Relaxed structures: VMo3

In VMo3 at 5 GPa, every V atom was replaced by Ti, Cr or W. Each began in the structure of VMo3, and the atoms and the lattice relaxed at 5 GPa within its symmetry.

VMo3 (Fm-3m), at 5 GPa, relaxed in vdW-DF2 (VASP):
{"group": "Fm-3m", "cell": {"a": 6.316}, "sites": [["Mo", "4b", 0, 0, 0.5], ["Mo", "8c", 0.25, 0.25, 0.25], ["V", "4a", 0, 0, 0]]}

VMo3 (Fm-3m), at 5 GPa, relaxed in LDA (GPAW):
{"group": "Fm-3m", "cell": {"a": 6.09}, "sites": [["Mo", "4b", 0, 0, 0.5], ["Mo", "8c", 0.25, 0.25, 0.25], ["V", "4a", 0, 0, 0]]}

VMo3 (Fm-3m), at 5 GPa, relaxed in revTPSS (VASP):
{"group": "Fm-3m", "cell": {"a": 6.16}, "sites": [["Mo", "4b", 0, 0, 0.5], ["Mo", "8c", 0.25, 0.25, 0.25], ["V", "4a", 0, 0, 0]]}

VMo3 (Fm-3m), at 5 GPa, relaxed in HSE06 (our DFT code):
{"group": "Fm-3m", "cell": {"a": 6.144}, "sites": [["Mo", "4b", 0, 0, 0.5], ["Mo", "8c", 0.25, 0.25, 0.25], ["V", "4a", 0, 0, 0]]}

VMo3 (Fm-3m), at 5 GPa, relaxed in optB88-vdW (CP2K):
{"group": "Fm-3m", "cell": {"a": 6.209}, "sites": [["Mo", "4b", 0, 0, 0.5], ["Mo", "8c", 0.25, 0.25, 0.25], ["V", "4a", 0, 0, 0]]}

TiMo3 (Fm-3m), at 5 GPa, relaxed in r2SCAN (our DFT code):
{"group": "Fm-3m", "cell": {"a": 6.246}, "sites": [["Mo", "4b", 0, 0, 0.5], ["Mo", "8c", 0.25, 0.25, 0.25], ["Ti", "4a", 0, 0, 0]]}

TiMo3 (Fm-3m), at 5 GPa, relaxed in PBEsol (our DFT code):
{"group": "Fm-3m", "cell": {"a": 6.202}, "sites": [["Mo", "4b", 0, 0, 0.5], ["Mo", "8c", 0.25, 0.25, 0.25], ["Ti", "4a", 0, 0, 0]]}

TiMo3 (Fm-3m), at 5 GPa, relaxed in vdW-DF2 (VASP):
{"group": "Fm-3m", "cell": {"a": 6.388}, "sites": [["Mo", "4b", 0, 0, 0.5], ["Mo", "8c", 0.25, 0.25, 0.25], ["Ti", "4a", 0, 0, 0]]}

TiMo3 (Fm-3m), at 5 GPa, relaxed in LDA (GPAW):
{"group": "Fm-3m", "cell": {"a": 6.154}, "sites": [["Mo", "4b", 0, 0, 0.5], ["Mo", "8c", 0.25, 0.25, 0.25], ["Ti", "4a", 0, 0, 0]]}

TiMo3 (Fm-3m), at 5 GPa, relaxed in revTPSS (VASP):
{"group": "Fm-3m", "cell": {"a": 6.23}, "sites": [["Mo", "4b", 0, 0, 0.5], ["Mo", "8c", 0.25, 0.25, 0.25], ["Ti", "4a", 0, 0, 0]]}

TiMo3 (Fm-3m), at 5 GPa, relaxed in HSE06 (our DFT code):
{"group": "Fm-3m", "cell": {"a": 6.219}, "sites": [["Mo", "4b", 0, 0, 0.5], ["Mo", "8c", 0.25, 0.25, 0.25], ["Ti", "4a", 0, 0, 0]]}

TiMo3 (Fm-3m), at 5 GPa, relaxed in optB88-vdW (CP2K):
{"group": "Fm-3m", "cell": {"a": 6.277}, "sites": [["Mo", "4b", 0, 0, 0.5], ["Mo", "8c", 0.25, 0.25, 0.25], ["Ti", "4a", 0, 0, 0]]}

CrMo3 (Fm-3m), at 5 GPa, relaxed in r2SCAN (our DFT code):
{"group": "Fm-3m", "cell": {"a": 6.126}, "sites": [["Cr", "4a", 0, 0, 0], ["Mo", "4b", 0, 0, 0.5], ["Mo", "8c", 0.25, 0.25, 0.25]]}

CrMo3 (Fm-3m), at 5 GPa, relaxed in PBEsol (our DFT code):
{"group": "Fm-3m", "cell": {"a": 6.088}, "sites": [["Cr", "4a", 0, 0, 0], ["Mo", "4b", 0, 0, 0.5], ["Mo", "8c", 0.25, 0.25, 0.25]]}

CrMo3 (Fm-3m), at 5 GPa, relaxed in vdW-DF2 (VASP):
{"group": "Fm-3m", "cell": {"a": 6.269}, "sites": [["Cr", "4a", 0, 0, 0], ["Mo", "4b", 0, 0, 0.5], ["Mo", "8c", 0.25, 0.25, 0.25]]}

CrMo3 (Fm-3m), at 5 GPa, relaxed in LDA (GPAW):
{"group": "Fm-3m", "cell": {"a": 6.042}, "sites": [["Cr", "4a", 0, 0, 0], ["Mo", "4b", 0, 0, 0.5], ["Mo", "8c", 0.25, 0.25, 0.25]]}

CrMo3 (Fm-3m), at 5 GPa, relaxed in revTPSS (VASP):
{"group": "Fm-3m", "cell": {"a": 6.109}, "sites": [["Cr", "4a", 0, 0, 0], ["Mo", "4b", 0, 0, 0.5], ["Mo", "8c", 0.25, 0.25, 0.25]]}

CrMo3 (Fm-3m), at 5 GPa, relaxed in HSE06 (our DFT code):
{"group": "Fm-3m", "cell": {"a": 6.099}, "sites": [["Cr", "4a", 0, 0, 0], ["Mo", "4b", 0, 0, 0.5], ["Mo", "8c", 0.25, 0.25, 0.25]]}

CrMo3 (Fm-3m), at 5 GPa, relaxed in optB88-vdW (CP2K):
{"group": "Fm-3m", "cell": {"a": 6.16}, "sites": [["Cr", "4a", 0, 0, 0], ["Mo", "4b", 0, 0, 0.5], ["Mo", "8c", 0.25, 0.25, 0.25]]}

WMo3 (Fm-3m), at 5 GPa, relaxed in r2SCAN (our DFT code):
{"group": "Fm-3m", "cell": {"a": 6.275}, "sites": [["Mo", "4b", 0, 0, 0.5], ["Mo", "8c", 0.25, 0.25, 0.25], ["W", "4a", 0, 0, 0]]}

WMo3 (Fm-3m), at 5 GPa, relaxed in PBEsol (our DFT code):
{"group": "Fm-3m", "cell": {"a": 6.238}, "sites": [["Mo", "4b", 0, 0, 0.5], ["Mo", "8c", 0.25, 0.25, 0.25], ["W", "4a", 0, 0, 0]]}

WMo3 (Fm-3m), at 5 GPa, relaxed in vdW-DF2 (VASP):
{"group": "Fm-3m", "cell": {"a": 6.421}, "sites": [["Mo", "4b", 0, 0, 0.5], ["Mo", "8c", 0.25, 0.25, 0.25], ["W", "4a", 0, 0, 0]]}

WMo3 (Fm-3m), at 5 GPa, relaxed in LDA (GPAW):
{"group": "Fm-3m", "cell": {"a": 6.194}, "sites": [["Mo", "4b", 0, 0, 0.5], ["Mo", "8c", 0.25, 0.25, 0.25], ["W", "4a", 0, 0, 0]]}

WMo3 (Fm-3m), at 5 GPa, relaxed in revTPSS (VASP):
{"group": "Fm-3m", "cell": {"a": 6.262}, "sites": [["Mo", "4b", 0, 0, 0.5], ["Mo", "8c", 0.25, 0.25, 0.25], ["W", "4a", 0, 0, 0]]}

WMo3 (Fm-3m), at 5 GPa, relaxed in HSE06 (our DFT code):
{"group": "Fm-3m", "cell": {"a": 6.251}, "sites": [["Mo", "4b", 0, 0, 0.5], ["Mo", "8c", 0.25, 0.25, 0.25], ["W", "4a", 0, 0, 0]]}

WMo3 (Fm-3m), at 5 GPa, relaxed in optB88-vdW (CP2K):
{"group": "Fm-3m", "cell": {"a": 6.313}, "sites": [["Mo", "4b", 0, 0, 0.5], ["Mo", "8c", 0.25, 0.25, 0.25], ["W", "4a", 0, 0, 0]]}
